Relaxed structures: HfZrC2

In HfZrC2, one Hf atom in 7 was replaced by Ti or Mo. All runs used one cell of 28 atoms, in which the atoms and the lattice relaxed.

Ti substituting for Hf in HfZrC2 (R-3m), 1 in 7, relaxed in PBE (VASP):
{"group": "R-3", "cell": {"a": 8.719, "c": 16.138}, "sites": [["C", "6c", 0, 0, 0.251], ["C", "18f", 0.0465, 0.2339, 0.919], ["C", "18f", 0.0476, 0.2385, 0.4155], ["Hf", "18f", 0.0488, 0.2397, 0.6667], ["Ti", "3a", 0, 0, 0], ["Zr", "3b", 0, 0, 0.5], ["Zr", "18f", 0.0471, 0.2372, 0.1661]]}

Mo substituting for Hf in HfZrC2 (R-3m), 1 in 7, relaxed in PBE (VASP):
{"group": "R-3", "cell": {"a": 8.706, "c": 16.131}, "sites": [["C", "6c", 0, 0, 0.2507], ["C", "18f", 0.046, 0.8138, 0.9195], ["C", "18f", 0.0472, 0.8088, 0.4153], ["Hf", "18f", 0.049, 0.8096, 0.6665], ["Mo", "3a", 0, 0, 0], ["Zr", "3b", 0, 0, 0.5], ["Zr", "18f", 0.046, 0.8084, 0.1667]]}
